Relaxed structures from a DFT study of Sn on S's site in HfS2 (P-3m1)

They can include metastable forms and reference structures, such as a clean host or a free molecule. Learned potentials proposed many of the starting structures, and made any amorphous part.

A periodic cell (Hf18S35Sn, charge +3, net moment 1 μB), relaxed in DD-RSH-CAM:
54
Lattice="10.8913 0 0 5.4457 9.4321 0 0 0 11.7602" pbc="T T T"
Hf 10.934 6.317 0
Hf 5.489 3.148 0.131
Hf 3.676 6.327 0.139
Hf 7.306 6.331 0.142
S 3.562 2.131 1.42
S 7.43 2.128 1.418
S 9.154 5.146 1.408
S 12.707 5.144 1.42
S 10.937 8.403 1.429
S 7.231 8.506 1.408
S 14.629 8.508 1.423
S 5.491 5.258 1.542
Sn 10.811 1.97 2.658
S 5.41 1.034 4.38
S 1.692 1.073 4.399
S 9.104 1.067 4.433
S 10.848 4.085 4.432
S 9.029 7.31 4.371
S 12.68 7.311 4.377
S 3.564 4.146 4.45
S 7.26 4.143 4.458
S 5.409 7.357 4.45
Hf 7.221 6.261 5.832
Hf 10.856 6.282 5.782
Hf 14.493 6.258 5.838
Hf 9.076 9.389 5.798
Hf 12.62 9.38 5.813
Hf 5.408 3.126 5.852
Hf 9.01 3.151 6.02
Hf 12.695 3.152 5.998
Hf 16.296 9.366 6.011
S 10.842 8.352 7.24
S 3.61 2.014 7.288
S 7.201 2.014 7.297
S 5.41 5.219 7.281
S 9.072 5.278 7.303
S 12.64 5.271 7.294
S 7.285 8.372 7.291
S 14.425 8.365 7.295
S 10.862 2.071 7.37
S 1.844 1.087 10.292
S 9.128 1.081 10.288
S 10.938 4.173 10.31
S 3.8 4.282 10.3
S 7.173 4.276 10.297
S 5.482 7.207 10.311
S 5.487 1.12 10.36
S 9.085 7.328 10.359
S 12.79 7.322 10.361
Hf 2.031 3.26 11.517
Hf 8.954 3.265 11.511
Hf 5.49 9.301 11.493
Hf 3.685 0.003 11.747
Hf 7.291 0.002 11.729

A periodic cell (Hf18S35Sn, charge +2, net moment 2 μB), relaxed in DD-RSH-CAM:
54
Lattice="10.8913 0 0 5.4457 9.4321 0 0 0 11.7602" pbc="T T T"
Hf 10.898 6.3 0.001
Hf 5.411 3.139 0.092
Hf 7.249 6.329 0.094
Hf 14.513 6.29 0.086
S 3.574 2.074 1.448
S 7.37 2.118 1.415
S 9.093 5.166 1.403
S 12.684 5.188 1.429
S 7.246 8.44 1.44
S 10.899 8.388 1.423
S 14.559 8.437 1.429
S 5.444 5.242 1.504
Sn 11.112 1.898 2.374
S 1.732 1.099 4.379
S 5.44 1.071 4.385
S 9.123 1.094 4.445
S 10.877 4.125 4.425
S 3.602 4.18 4.441
S 7.279 4.181 4.445
S 9.057 7.33 4.376
S 12.715 7.331 4.385
S 5.44 7.372 4.441
Hf 3.636 6.285 5.841
Hf 7.254 6.289 5.842
Hf 10.886 6.292 5.788
Hf 9.123 9.405 5.811
Hf 12.696 9.43 5.795
Hf 5.442 3.163 5.856
Hf 9.046 3.165 5.972
Hf 12.706 3.184 5.957
Hf 16.302 9.406 5.969
S 10.883 8.383 7.239
S 3.627 2.05 7.27
S 7.227 2.058 7.298
S 5.442 5.251 7.293
S 9.091 5.294 7.3
S 12.679 5.288 7.293
S 7.302 8.41 7.274
S 14.468 8.382 7.3
S 10.894 2.098 7.353
S 1.801 1.06 10.304
S 5.454 1.087 10.343
S 9.12 1.075 10.333
S 10.897 4.145 10.335
S 3.713 4.22 10.318
S 7.153 4.243 10.282
S 5.46 7.24 10.303
S 9.054 7.311 10.336
S 12.734 7.318 10.335
Hf 1.918 3.2 11.608
Hf 8.895 3.264 11.554
Hf 5.449 9.298 11.591
Hf 9.096 9.417 11.721
Hf 12.712 9.422 11.742

A periodic cell (Hf18S35Sn, charge +1, net moment 1 μB), relaxed in DD-RSH-CAM:
54
Lattice="10.8913 0 0 5.4457 9.4321 0 0 0 11.7602" pbc="T T T"
Hf 10.919 6.287 0.018
Hf 9.115 9.388 0.002
Hf 5.541 3.134 0.086
Hf 3.714 6.314 0.074
Hf 7.308 6.276 0.073
S 3.59 2.097 1.42
S 9.142 5.212 1.433
S 12.73 5.154 1.414
S 7.296 8.398 1.428
S 10.941 8.377 1.427
S 14.542 8.408 1.444
S 7.351 2.038 1.454
S 5.49 5.226 1.513
Sn 10.551 1.789 2.206
S 1.719 1.102 4.43
S 5.408 1.082 4.391
S 9.116 1.104 4.421
S 3.579 4.204 4.447
S 7.254 4.207 4.448
S 10.855 4.164 4.435
S 5.416 7.387 4.45
S 9.035 7.351 4.388
S 12.683 7.35 4.391
Hf 3.595 0.021 5.801
Hf 7.233 6.319 5.845
Hf 10.858 6.307 5.807
Hf 12.632 9.431 5.817
Hf 5.416 3.174 5.858
Hf 12.678 3.183 5.939
Hf 14.493 6.313 5.856
Hf 10.881 0.008 5.967
Hf 9.045 3.2 5.95
S 3.612 2.086 7.288
S 7.224 2.078 7.278
S 5.418 5.266 7.29
S 9.062 5.303 7.309
S 12.657 5.297 7.301
S 7.275 8.403 7.312
S 10.854 8.407 7.252
S 14.446 8.417 7.286
S 10.857 2.118 7.359
S 9.13 1.045 10.304
S 1.825 1.065 10.338
S 5.474 1.07 10.338
S 10.939 4.134 10.345
S 3.771 4.216 10.277
S 7.232 4.187 10.324
S 5.473 7.234 10.304
S 9.104 7.306 10.313
S 12.769 7.288 10.327
Hf 2.05 3.249 11.575
Hf 9.038 3.197 11.639
Hf 5.502 9.304 11.6
Hf 12.732 9.394 11.685

A periodic cell (Hf18S35Sn, net moment 2 μB), relaxed in DD-RSH-CAM:
54
Lattice="10.8913 0 0 5.4457 9.4321 0 0 0 11.7602" pbc="T T T"
Hf 5.449 3.125 0.023
Hf 7.258 6.276 0.019
Hf 10.881 6.28 0.009
Hf 14.514 6.278 0.013
S 3.583 2.071 1.415
S 7.276 2.065 1.431
S 9.08 5.238 1.439
S 12.7 5.212 1.42
S 7.204 8.427 1.382
S 10.89 8.378 1.425
S 14.573 8.43 1.372
S 5.439 5.235 1.454
Sn 10.864 2.045 2.062
S 5.457 1.074 4.414
S 3.625 4.205 4.448
S 9.087 7.355 4.416
S 12.727 7.353 4.417
S 1.775 1.092 4.453
S 9.147 1.098 4.467
S 7.3 4.202 4.454
S 10.899 4.176 4.471
S 5.458 7.38 4.451
Hf 3.643 0.024 5.842
Hf 7.274 0.021 5.836
Hf 5.46 3.17 5.865
Hf 12.722 3.173 5.94
Hf 3.651 6.307 5.873
Hf 7.277 6.31 5.863
Hf 10.909 6.311 5.853
Hf 0.012 0.008 5.957
Hf 9.086 3.173 5.96
S 3.665 2.1 7.31
S 7.246 2.093 7.314
S 5.464 5.258 7.304
S 9.092 5.294 7.329
S 12.719 5.287 7.323
S 7.305 8.394 7.323
S 10.903 8.411 7.287
S 14.501 8.393 7.322
S 10.91 2.118 7.372
S 1.869 1.042 10.238
S 5.438 1.056 10.313
S 9.029 1.059 10.261
S 3.661 4.191 10.307
S 7.24 4.174 10.315
S 10.879 4.183 10.313
S 5.447 7.239 10.25
S 9.069 7.306 10.309
S 12.703 7.308 10.312
Hf 5.443 9.374 11.504
Hf 1.844 3.143 11.658
Hf 9.045 3.163 11.712
Hf 9.068 9.396 11.735
Hf 12.698 9.409 11.721

A periodic cell (Hf18S35Sn, charge -1, net moment 1 μB), relaxed in DD-RSH-CAM:
54
Lattice="10.8913 0 0 5.4457 9.4321 0 0 0 11.7602" pbc="T T T"
Hf 10.891 6.268 0.016
Hf 9.075 9.4 0.01
S 3.636 2.068 1.438
S 7.303 2.083 1.414
S 5.449 5.222 1.43
S 12.711 5.231 1.438
S 9.078 5.255 1.433
S 7.275 8.35 1.417
S 10.916 8.378 1.431
S 14.561 8.388 1.398
Sn 10.891 2.047 2.03
S 5.445 1.083 4.41
S 12.724 7.349 4.418
S 9.069 7.35 4.417
S 1.746 1.091 4.464
S 9.16 1.102 4.471
S 3.61 4.215 4.462
S 7.292 4.215 4.465
S 10.89 4.187 4.471
S 5.449 7.385 4.469
Hf 3.627 0.025 5.822
Hf 7.276 0.026 5.809
Hf 5.448 3.177 5.868
Hf 12.705 3.171 5.944
Hf 7.266 6.325 5.881
Hf 10.898 6.322 5.859
Hf 14.532 6.319 5.892
Hf 0.012 0.019 5.978
Hf 9.083 3.177 5.955
S 3.657 2.096 7.301
S 7.237 2.092 7.298
S 5.455 5.262 7.312
S 9.089 5.297 7.332
S 12.701 5.288 7.324
S 7.305 8.394 7.337
S 10.895 8.419 7.275
S 14.48 8.397 7.326
S 10.899 2.125 7.384
S 1.865 1.029 10.292
S 5.452 1.034 10.323
S 9.069 1.034 10.3
S 3.627 4.162 10.323
S 7.249 4.175 10.293
S 10.908 4.208 10.296
S 5.451 7.279 10.272
S 9.097 7.321 10.31
S 12.713 7.315 10.315
Hf 5.473 9.363 11.633
Hf 9.063 3.169 11.692
Hf 7.266 6.264 11.733
Hf 12.727 9.413 11.733
Hf 5.427 3.124 11.759
Hf 12.659 3.103 11.754
Hf 3.624 6.246 11.751

A periodic cell (Hf18S35Sn, charge -2), relaxed in DD-RSH-CAM:
54
Lattice="10.8913 0 0 5.4457 9.4321 0 0 0 11.7602" pbc="T T T"
Hf 12.682 3.104 0.017
Hf 10.891 6.251 0.015
Hf 9.071 9.408 -0.001
S 3.672 2.047 1.429
S 7.253 2.071 1.422
S 5.448 5.219 1.412
S 9.061 5.266 1.438
S 12.712 5.257 1.438
S 7.286 8.332 1.419
S 10.904 8.37 1.425
S 14.529 8.365 1.414
Sn 10.922 2.085 1.992
S 1.746 1.104 4.445
S 5.441 1.099 4.389
S 9.196 1.132 4.419
S 12.735 7.347 4.399
S 9.06 7.352 4.406
S 3.611 4.215 4.457
S 7.289 4.22 4.455
S 10.893 4.195 4.46
S 5.449 7.381 4.455
Hf 3.627 0.027 5.804
Hf 7.299 0.041 5.755
Hf 10.899 6.328 5.845
Hf 5.451 3.178 5.859
Hf 9.086 3.17 5.941
Hf 12.697 3.168 5.937
Hf 7.268 6.323 5.879
Hf 14.53 6.319 5.886
Hf 10.896 0.024 5.952
S 10.91 8.434 7.245
S 3.654 2.097 7.292
S 7.235 2.083 7.274
S 5.454 5.263 7.308
S 9.098 5.299 7.326
S 12.691 5.289 7.316
S 7.305 8.398 7.324
S 14.475 8.4 7.301
S 10.899 2.124 7.379
S 1.84 1.032 10.309
S 5.447 1.012 10.301
S 9.064 1.032 10.314
S 3.631 4.169 10.314
S 7.271 4.157 10.293
S 10.901 4.175 10.327
S 5.441 7.316 10.283
S 9.094 7.314 10.3
S 12.691 7.316 10.304
Hf 5.422 3.123 11.732
Hf 3.623 6.25 11.731
Hf 7.26 6.266 11.708
Hf 5.456 9.384 11.705
Hf 12.722 9.411 11.739
Hf 9.051 3.144 11.754

A periodic cell (Hf18S35Sn, charge +2), relaxed in DD-RSH-CAM:
54
Lattice="10.8913 0 0 5.4457 9.4321 0 0 0 11.7602" pbc="T T T"
Hf 10.941 6.267 0.017
Hf 5.527 3.097 0.125
Hf 3.717 6.27 0.082
Hf 7.326 6.26 0.099
S 3.604 2.073 1.443
S 12.744 5.142 1.426
S 10.953 8.356 1.434
S 7.381 2.036 1.48
S 5.503 5.2 1.525
S 9.171 5.198 1.471
S 7.361 8.35 1.47
S 14.522 8.328 1.471
Sn 10.758 1.571 2.367
S 5.394 1.125 4.347
S 1.641 1.171 4.328
S 9.11 1.155 4.361
S 3.559 4.232 4.428
S 7.231 4.23 4.433
S 10.831 4.19 4.416
S 5.394 7.424 4.429
S 9.001 7.373 4.351
S 12.673 7.376 4.353
Hf 3.608 0.036 5.744
Hf 10.838 6.336 5.749
Hf 7.159 0.021 5.767
Hf 5.394 3.205 5.838
Hf 7.201 6.335 5.825
Hf 14.479 6.336 5.825
Hf 12.654 3.251 5.937
Hf 10.834 0.025 5.96
Hf 9.024 3.255 5.953
S 3.565 2.088 7.235
S 7.214 2.088 7.241
S 10.823 8.447 7.193
S 10.84 2.146 7.337
S 5.39 5.291 7.278
S 12.628 5.346 7.276
S 9.048 5.352 7.287
S 7.266 8.466 7.252
S 14.412 8.457 7.258
S 3.794 4.173 10.287
S 5.512 7.201 10.325
S 9.118 7.284 10.319
S 12.788 7.28 10.327
S 1.8 1.035 10.397
S 9.21 1.047 10.43
S 5.503 1.052 10.355
S 10.94 4.103 10.376
S 7.265 4.159 10.354
Hf 2.054 3.236 11.595
Hf 9.018 3.216 11.703
Hf 5.519 9.216 11.687
Hf 9.136 9.366 11.748
Hf 12.75 9.363 11.718

A periodic cell (Hf18S35Sn, charge +3, net moment 1 μB), relaxed in HSE06:
54
Lattice="10.8913 0 0 5.4457 9.4321 0 0 0 11.7602" pbc="T T T"
Hf 5.42 3.143 0.116
Hf 7.226 6.325 0.145
Hf 14.484 6.326 0.126
S 3.485 2.132 1.408
S 7.351 2.119 1.414
S 9.074 5.135 1.398
S 12.633 5.132 1.414
S 10.858 8.397 1.426
S 7.137 8.51 1.391
S 14.553 8.502 1.415
S 5.406 5.252 1.535
Sn 10.921 2 2.665
S 5.471 1.033 4.386
S 1.781 1.072 4.424
S 9.179 1.067 4.428
S 10.929 4.104 4.442
S 9.104 7.319 4.387
S 12.747 7.313 4.381
S 3.63 4.146 4.457
S 7.327 4.154 4.455
S 5.484 7.359 4.453
Hf 3.671 6.263 5.841
Hf 7.294 6.265 5.843
Hf 10.927 6.289 5.805
Hf 9.147 9.393 5.827
Hf 12.696 9.388 5.813
Hf 5.482 3.128 5.856
Hf 1.877 3.154 6.016
Hf 9.083 3.155 6.003
Hf 5.477 9.372 6.01
S 3.687 2.03 7.308
S 7.28 2.022 7.295
S 5.48 5.221 7.284
S 9.139 5.271 7.312
S 12.719 5.276 7.308
S 7.345 8.371 7.31
S 10.923 8.361 7.259
S 14.496 8.369 7.295
S 10.924 2.075 7.372
S 1.774 1.074 10.272
S 9.032 1.071 10.263
S 10.854 4.174 10.296
S 3.718 4.278 10.299
S 7.104 4.267 10.296
S 5.402 7.205 10.307
S 5.408 1.11 10.352
S 9.004 7.321 10.359
S 12.709 7.319 10.356
Hf 1.943 3.246 11.495
Hf 8.887 3.245 11.511
Hf 5.401 9.311 11.475
Hf 3.606 0 11.737
Hf 12.656 9.431 11.731
Hf 10.855 6.31 11.754

A periodic cell (Hf18S35Sn, charge +3, net moment 1 μB), relaxed in DD-RSH-CAM:
54
Lattice="10.8913 0 0 5.4457 9.4321 0 0 0 11.7602" pbc="T T T"
Hf 5.421 3.143 0.122
Hf 14.483 6.325 0.132
Hf 7.227 6.322 0.151
S 3.482 2.133 1.41
S 7.355 2.119 1.419
S 9.078 5.133 1.402
S 12.631 5.13 1.419
S 10.859 8.398 1.43
S 7.134 8.513 1.39
S 14.557 8.507 1.417
S 5.405 5.252 1.546
Sn 10.919 2.002 2.667
S 5.471 1.033 4.38
S 1.779 1.072 4.42
S 9.18 1.069 4.427
S 10.928 4.099 4.438
S 9.103 7.319 4.38
S 12.748 7.314 4.375
S 3.63 4.144 4.455
S 7.327 4.153 4.454
S 5.484 7.36 4.45
Hf 3.672 6.262 5.84
Hf 7.295 6.266 5.842
Hf 10.927 6.29 5.8
Hf 9.147 9.393 5.824
Hf 12.696 9.389 5.81
Hf 5.481 3.126 5.856
Hf 1.877 3.152 6.019
Hf 9.081 3.154 6.008
Hf 5.476 9.372 6.014
S 3.687 2.027 7.312
S 7.278 2.021 7.3
S 5.481 5.22 7.287
S 9.141 5.273 7.315
S 12.717 5.277 7.309
S 7.347 8.371 7.313
S 10.922 8.36 7.258
S 14.494 8.368 7.298
S 10.924 2.075 7.378
S 1.776 1.075 10.265
S 9.03 1.072 10.257
S 10.853 4.177 10.289
S 3.721 4.279 10.3
S 7.1 4.27 10.294
S 5.403 7.198 10.305
S 5.409 1.113 10.351
S 9.004 7.319 10.358
S 12.711 7.319 10.353
Hf 1.942 3.248 11.492
Hf 8.885 3.247 11.507
Hf 5.401 9.306 11.464
Hf 3.607 0 11.737
Hf 7.211 -0.001 11.731
Hf 10.857 6.311 11.755
